Relaxed structures: Ba2Mg6Ge3

In Ba2Mg6Ge3, a fraction x of the Ge atoms was replaced by Si. Every composition used one cell of 11 atoms with 3 of these sites, and the atoms and the lattice relaxed.

Ba2Mg6Ge3 (P-62m), relaxed in PBEsol (VASP):
{"group": "P-62m", "cell": {"a": 8.423, "c": 4.589}, "sites": [["Ba", "2c", "1/3", "2/3", 0], ["Ge", "3g", 0, 0.37, 0.5], ["Mg", "3f", 0, 0.2036, 0], ["Mg", "3g", 0, 0.7048, 0.5]]}

Ba2Mg6Ge3 (P-62m), relaxed in LAK (VASP):
{"group": "P-62m", "cell": {"a": 8.547, "c": 4.656}, "sites": [["Ba", "2c", "1/3", "2/3", 0], ["Ge", "3g", 0, 0.3668, 0.5], ["Mg", "3f", 0, 0.2014, 0], ["Mg", "3g", 0, 0.7067, 0.5]]}

Ba2Mg6SiGe2 (Amm2), relaxed in PBEsol (VASP):
{"group": "Amm2", "cell": {"a": 4.58, "b": 14.562, "c": 8.407}, "sites": [["Ba", "4d", 0, 0.1666, 0.5], ["Ge", "4e", 0.5, 0.1849, 0.8151], ["Mg", "2a", 0, 0, 0.2052], ["Mg", "2b", 0.5, 0, 0.7015], ["Mg", "4d", 0, 0.1017, 0.8984], ["Mg", "4e", 0.5, 0.1467, 0.1489], ["Si", "2b", 0.5, 0, 0.3687]]}

Ba2Mg6SiGe2 (Amm2), relaxed in LAK (VASP):
{"group": "Amm2", "cell": {"a": 4.642, "b": 14.758, "c": 8.515}, "sites": [["Ba", "4d", 0, 0.1668, 0.5], ["Ge", "4e", 0.5, 0.183, 0.8168], ["Mg", "2a", 0, 0, 0.2044], ["Mg", "2b", 0.5, 0, 0.7001], ["Mg", "4d", 0, 0.1004, 0.8997], ["Mg", "4e", 0.5, 0.1451, 0.1488], ["Si", "2b", 0.5, 0, 0.3648]]}

Ba2Mg6Si2Ge (Amm2), relaxed in PBEsol (VASP):
{"group": "Amm2", "cell": {"a": 4.572, "b": 14.534, "c": 8.391}, "sites": [["Ba", "4d", 0, 0.1667, 0.5], ["Ge", "2b", 0.5, 0, 0.6304], ["Mg", "2a", 0, 0, 0.797], ["Mg", "2b", 0.5, 0, 0.2939], ["Mg", "4d", 0, 0.1024, 0.1025], ["Mg", "4e", 0.5, 0.1495, 0.8527], ["Si", "4e", 0.5, 0.1843, 0.1842]]}

Ba2Mg6Si3 (P-62m), relaxed in PBEsol (VASP):
{"group": "P-62m", "cell": {"a": 8.375, "c": 4.564}, "sites": [["Ba", "2c", "1/3", "2/3", 0], ["Mg", "3f", 0, 0.2045, 0], ["Mg", "3g", 0, 0.7027, 0.5], ["Si", "3g", 0, 0.3682, 0.5]]}

Ba2Mg6Si3 (P-62m), relaxed in LAK (VASP):
{"group": "P-62m", "cell": {"a": 8.459, "c": 4.615}, "sites": [["Ba", "2c", "1/3", "2/3", 0], ["Mg", "3f", 0, 0.203, 0], ["Mg", "3g", 0, 0.7028, 0.5], ["Si", "3g", 0, 0.3636, 0.5]]}
